Relaxed structures: V4SbSe8

Films of V4SbSe8 with (001) faces were cut to different thicknesses. Each has the bulk's composition, and bare surfaces. Indices refer to the conventional cell of the ordered crystal (F-43m). The in-plane lattice was held at the bulk's, and all atoms relaxed.

V4SbSe8 (F-43m), spin-polarized, relaxed in PBEsol:
{"group": "F-43m", "cell": {"a": 10.218}, "sites": [["Sb", "4a", 0, 0, 0], ["Se", "16e", 0.1311, 0.1311, 0.6311], ["Se", "16e", 0.1461, 0.1461, 0.1461], ["V", "16e", 0.1007, 0.1007, 0.3993]]}

The (001) surface of V4SbSe8 (F-43m), 5.1 Å film, spin-polarized, relaxed in r2SCAN:
13
Lattice="7.4942 0 0 0 7.4942 0 0 0 15.9866" pbc="T T F"
Se 3.747 1.564 6.449
Se 3.747 5.93 6.449
Se 0 1.655 6.508
Se 0 5.839 6.508
V 1.842 0 7.119
V 5.652 0 7.119
Sb 3.747 3.747 7.993
V 0 1.842 8.867
V 0 5.652 8.867
Se 1.655 0 9.479
Se 5.839 0 9.479
Se 1.564 3.747 9.538
Se 5.93 3.747 9.538

The (001) surface of V4SbSe8 (F-43m), 5.1 Å film, spin-polarized, relaxed in PBEsol:
13
Lattice="7.2252 0 0 0 7.2252 0 0 0 15.9866" pbc="T T F"
Se 3.613 1.409 6.483
Se 0 1.791 6.503
Se 0 5.435 6.503
Se 3.613 5.816 6.483
V 1.529 0 7.11
V 5.696 0 7.11
Sb 3.613 3.613 7.993
V 0 1.529 8.877
V 0 5.696 8.877
Se 1.791 0 9.483
Se 5.435 0 9.483
Se 1.409 3.613 9.503
Se 5.816 3.613 9.503

The (001) surface of V4SbSe8 (F-43m), 10.2 Å film, spin-polarized, relaxed in r2SCAN:
26
Lattice="7.4942 0 0 0 7.4942 0 0 0 21.0957" pbc="T T F"
Se 3.747 1.477 6.277
Se 3.747 6.017 6.277
Se 0 1.679 6.62
Se 0 5.815 6.62
V 1.814 0 7.09
V 5.68 0 7.09
Sb 3.747 3.747 7.706
V 0 1.692 9.087
V 0 5.802 9.087
Se 1.838 0 9.432
Se 5.656 0 9.432
Se 1.618 3.747 9.356
Se 5.877 3.747 9.356
Se 3.747 1.909 11.663
Se 0 2.13 11.739
Se 0 5.365 11.739
Se 3.747 5.585 11.663
V 2.055 3.747 12.009
V 5.439 3.747 12.009
Sb 0 0 13.389
V 3.747 1.933 14.006
V 3.747 5.561 14.006
Se 2.068 3.747 14.475
Se 5.426 3.747 14.475
Se 2.27 0 14.819
Se 5.224 0 14.819

The (001) surface of V4SbSe8 (F-43m), 10.2 Å film, spin-polarized, relaxed in PBEsol:
26
Lattice="7.2252 0 0 0 7.2252 0 0 0 21.0957" pbc="T T F"
Se 3.613 1.353 6.425
Se 3.613 5.873 6.425
Se 0 1.822 6.653
Se 0 5.404 6.653
V 1.503 0 7.154
V 5.722 0 7.154
Sb 3.613 3.613 7.778
V 0 1.487 9.075
V 0 5.738 9.075
Se 1.531 3.613 9.44
Se 5.694 3.613 9.44
Se 1.857 0 9.488
Se 5.369 0 9.488
Se 3.613 1.756 11.608
Se 3.613 5.469 11.608
Se 0 2.081 11.656
Se 0 5.144 11.656
V 2.125 3.613 12.021
V 5.1 3.613 12.021
Sb 0 0 13.318
V 3.613 2.11 13.941
V 3.613 5.115 13.941
Se 1.791 3.613 14.442
Se 5.434 3.613 14.442
Se 2.26 0 14.67
Se 4.965 0 14.67

The (001) surface of V4SbSe8 (F-43m), 15.3 Å film, spin-polarized, relaxed in r2SCAN:
39
Lattice="7.4942 0 0 0 7.4942 0 0 0 26.2047" pbc="T T F"
Se 3.747 1.461 6.191
Se 3.747 6.034 6.191
Se 0 1.682 6.514
Se 0 5.812 6.514
V 1.803 0 7.015
V 5.691 0 7.015
Sb 3.747 3.747 7.57
V 0 1.738 8.972
V 0 5.756 8.972
Se 1.679 3.747 9.256
Se 5.815 3.747 9.256
Se 1.813 0 9.354
Se 5.681 0 9.354
Se 0 2.205 11.588
Se 0 5.29 11.588
Se 3.747 1.868 11.822
Se 3.747 5.626 11.822
V 2.171 3.747 11.882
V 5.323 3.747 11.882
Sb 0 0 13.102
V 3.747 2.171 14.322
V 3.747 5.323 14.322
Se 1.868 3.747 14.383
Se 5.626 3.747 14.383
Se 2.205 0 14.616
Se 5.29 0 14.616
Se 3.747 1.679 16.949
Se 0 1.813 16.851
Se 0 5.681 16.851
Se 3.747 5.815 16.949
V 1.738 0 17.233
V 5.756 0 17.233
Sb 3.747 3.747 18.635
V 0 1.803 19.19
V 0 5.691 19.19
Se 1.682 0 19.691
Se 5.812 0 19.691
Se 1.461 3.747 20.013
Se 6.034 3.747 20.013

The (001) surface of V4SbSe8 (F-43m), 15.3 Å film, spin-polarized, relaxed in PBEsol:
39
Lattice="7.2252 0 0 0 7.2252 0 0 0 26.2047" pbc="T T F"
Se 3.613 1.346 6.427
Se 3.613 5.879 6.427
Se 0 1.819 6.649
Se 0 5.406 6.649
V 1.501 0 7.162
V 5.725 0 7.162
Sb 3.613 3.613 7.755
V 0 1.493 9.07
V 0 5.733 9.07
Se 1.572 3.613 9.436
Se 5.653 3.613 9.436
Se 1.854 0 9.501
Se 5.371 0 9.501
Se 0 2.142 11.61
Se 0 5.083 11.61
Se 3.613 1.696 11.803
Se 3.613 5.53 11.803
V 2.173 3.613 12.053
V 5.052 3.613 12.053
Sb 0 0 13.102
V 3.613 2.173 14.151
V 3.613 5.052 14.151
Se 1.696 3.613 14.401
Se 5.53 3.613 14.401
Se 2.142 0 14.595
Se 5.083 0 14.595
Se 0 1.854 16.704
Se 0 5.371 16.704
Se 3.613 1.572 16.768
Se 3.613 5.653 16.768
V 1.493 0 17.135
V 5.733 0 17.135
Sb 3.613 3.613 18.45
V 0 1.501 19.043
V 0 5.725 19.043
Se 1.819 0 19.555
Se 5.406 0 19.555
Se 1.346 3.613 19.777
Se 5.879 3.613 19.777
